Computed properties of Zr4MoW3Si4 (C2/m)

Zr4MoW3Si4 was modelled from ZrTiSi (I4/mmm) by replacing Ti by Mo, then replacing 75% of the Mo by W in an ordered pattern.

VASP relaxed the cell in r2SCAN, with PBE PAW potentials (Si, Zr_sv, Mo_sv, W_sv), a 450 eV cutoff, Gaussian smearing of 0.1 eV. A copy was also relaxed with PBEsol (Quantum ESPRESSO) and the machine-learned potential PET-MAD-S 1.6.

Computing times, on virtual CPUs of a shared Intel Xeon server
Method | k-points | One run
r2SCAN (VASP) | 7×6×7 | not given
PBEsol (Quantum ESPRESSO) | 7×6×7 | 4.8 min on 16 CPUs
PET-MAD-S 1.6 | n/a | under 1 s on 1 CPU
One run is the wall time to compute the 12-atom cell from scratch, at fixed geometry with those k-points, plus any analysis of its bands, orbitals and charges, which differs between methods.

A machine-learned potential finds that this structure, once disturbed, distorts and gains at least 7 meV per atom. The density of states is a broadened average over interpolated bands, and can be 20% or more from the value at the Fermi level itself.

The crystal is monoclinic (C2/m). Its primitive cell in POSCAR format:
Zr4MoW3Si4
1.0
3.7601 3.86 0
3.7572 -3.8571 0
-1.8801 -1.93 -7.1454
Si W Mo Zr
4 3 1 4
Direct
0.6306 0.9998 0.2608
0.1302 0.5002 0.2608
0.8694 0.5002 0.7392
0.3698 0.9998 0.7392
0.75 0.25 0
0.25 0.75 0
0.75 0.75 0
0.25 0.25 0
0.8272 0.9998 0.6546
0.3275 0.5002 0.6546
0.6728 0.5002 0.3454
0.1725 0.9998 0.3454

Property | Method and value
Formation energy (eV/atom) | r2SCAN gives −0.625, PBEsol gives −0.645, PET-MAD-S 1.6 gives −0.631
Volume per atom (Å³) | r2SCAN gives 17.27, PBEsol gives 16.88, PET-MAD-S 1.6 gives 17.13
Bulk modulus (GPa) | PET-MAD-S 1.6 gives 176
Density of states within 0.4 eV of E_F (states/eV per atom) | r2SCAN gives 0.44, PBEsol gives 0.50

It has no band gap in r2SCAN, and the states at the Fermi level are mainly Zr d and W d.

At 0 K, PET-MAD-S 1.6 finds it unstable, with imaginary vibration at the zone centre (down to 82i cm⁻¹).